Relaxed structures: Ge2Si4C

Biaxial strain was applied to Ge2Si4C in the (010) plane. Positive strain is tensile. Indices refer to the conventional cell of the ordered crystal (Cm). The atoms and the rest of the lattice relaxed, so that the only stress is the imposed one.

Ge2Si4C (Cm), -1% biaxial strain in the (010) plane, relaxed in LDA:
{"group": "Cm", "cell": {"a": 12.01, "b": 3.652, "c": 10.801, "beta": 95.42}, "sites": [["C", "2a", 0.0402, 0.5, 0.8826], ["C", "2a", 0.4926, 0, 0.507], ["Ge", "2a", 0.1469, 0.5, 0.4591], ["Ge", "2a", 0.2764, 0.5, 0.6384], ["Ge", "2a", 0.3306, 0.5, 0.0363], ["Ge", "2a", 0.4694, 0.5, 0.5995], ["Si", "2a", 0.069, 0, 0.8046], ["Si", "2a", 0.1055, 0, 0.158], ["Si", "2a", 0.1329, 0.5, 0.0348], ["Si", "2a", 0.2074, 0, 0.3495], ["Si", "2a", 0.2544, 0, 0.7649], ["Si", "2a", 0.3919, 0, 0.9265], ["Si", "2a", 0.4013, 0, 0.3556], ["Si", "2a", 0.4315, 0.5, 0.2332]]}

Ge2Si4C (Cm), -2% biaxial strain in the (010) plane, relaxed in LDA:
{"group": "Cm", "cell": {"a": 11.889, "b": 3.674, "c": 10.692, "beta": 95.42}, "sites": [["C", "2a", 0.0404, 0.5, 0.8813], ["C", "2a", 0.4925, 0, 0.5082], ["Ge", "2a", 0.1469, 0.5, 0.4584], ["Ge", "2a", 0.2762, 0.5, 0.639], ["Ge", "2a", 0.3311, 0.5, 0.0361], ["Ge", "2a", 0.4697, 0.5, 0.5996], ["Si", "2a", 0.0686, 0, 0.805], ["Si", "2a", 0.1055, 0, 0.1566], ["Si", "2a", 0.133, 0.5, 0.0344], ["Si", "2a", 0.2069, 0, 0.3494], ["Si", "2a", 0.2544, 0, 0.7646], ["Si", "2a", 0.3921, 0, 0.9271], ["Si", "2a", 0.4012, 0, 0.3559], ["Si", "2a", 0.4314, 0.5, 0.2343]]}

Ge2Si4C (Cm), -3% biaxial strain in the (010) plane, relaxed in LDA:
{"group": "Cm", "cell": {"a": 11.768, "b": 3.699, "c": 10.583, "beta": 95.42}, "sites": [["C", "2a", 0.0406, 0.5, 0.8798], ["C", "2a", 0.4924, 0, 0.5095], ["Ge", "2a", 0.1469, 0.5, 0.4577], ["Ge", "2a", 0.2761, 0.5, 0.6398], ["Ge", "2a", 0.3317, 0.5, 0.0358], ["Ge", "2a", 0.4702, 0.5, 0.5995], ["Si", "2a", 0.0681, 0, 0.8056], ["Si", "2a", 0.1056, 0, 0.1551], ["Si", "2a", 0.133, 0.5, 0.0339], ["Si", "2a", 0.2063, 0, 0.3494], ["Si", "2a", 0.2543, 0, 0.7643], ["Si", "2a", 0.3923, 0, 0.9277], ["Si", "2a", 0.4012, 0, 0.3562], ["Si", "2a", 0.4314, 0.5, 0.2356]]}

Ge2Si4C (Cm), -3% biaxial strain in the (010) plane, other dimensions held, relaxed in LDA:
{"group": "Cm", "cell": {"a": 11.768, "b": 3.63, "c": 10.583, "beta": 95.42}, "sites": [["C", "2a", 0.0406, 0.5, 0.8795], ["C", "2a", 0.4924, 0, 0.51], ["Ge", "2a", 0.1465, 0.5, 0.458], ["Ge", "2a", 0.2763, 0.5, 0.6386], ["Ge", "2a", 0.3312, 0.5, 0.0369], ["Ge", "2a", 0.4701, 0.5, 0.6003], ["Si", "2a", 0.0683, 0, 0.8051], ["Si", "2a", 0.1053, 0, 0.1556], ["Si", "2a", 0.133, 0.5, 0.033], ["Si", "2a", 0.2068, 0, 0.3484], ["Si", "2a", 0.2542, 0, 0.7651], ["Si", "2a", 0.3926, 0, 0.9273], ["Si", "2a", 0.4012, 0, 0.3572], ["Si", "2a", 0.4316, 0.5, 0.2351]]}
